Computed properties of Re4Ag (I4/mmm)

Re4Ag was modelled from W4Ag (I4/mmm; itself made from W by substitution) by replacing W by Re.

Method
VASP relaxed the cell in PBEsol, with PBE PAW potentials (Ag, Re), a 450 eV cutoff, Gaussian smearing of 0.1 eV. A copy was also relaxed with the machine-learned potential SevenNet-l3i5.

Computing times, on virtual CPUs of a shared server
Method | k-points | One run
PBEsol (VASP) | 11×11×11 | 2.6 min on 1 CPU
SevenNet-l3i5 | n/a | under 1 s on 1 CPU
One run is the wall time to compute the 5-atom cell from scratch, at fixed geometry with those k-points, plus any analysis of its bands, orbitals and charges, which differs between methods.

The cell's proportions changed by 52% as it relaxed. The density of states is a broadened average over interpolated bands, and can be 20% or more from the value at the Fermi level itself.

Structure
The crystal is tetragonal (I4/mmm). Its primitive cell in POSCAR format:
Re4Ag
1.0
0 -2.7463 0
-2.7463 0 0
-1.3731 -1.3731 -9.9326
Ag Re
1 4
Direct
0 0 0
0.6074 0.6074 0.7851
0.2014 0.2014 0.5973
0.7986 0.7986 0.4027
0.3926 0.3926 0.2149

Properties
Method | Formation energy (eV/atom) | Volume per atom (Å³) | Bulk modulus (GPa) | Density of states at E_F (states/eV per atom)
PBEsol | 0.353 | 14.98 | n/a | 1.01
SevenNet-l3i5 | 0.245 | 15.75 | 278 | n/a

It has no band gap in PBEsol, and the states at the Fermi level are mainly Re d.

Stability
At 0 K, SevenNet-l3i5 finds it unstable, with imaginary vibration in a supercell of 80 atoms (down to 44i cm⁻¹). In PBEsol it is unstable against its elements.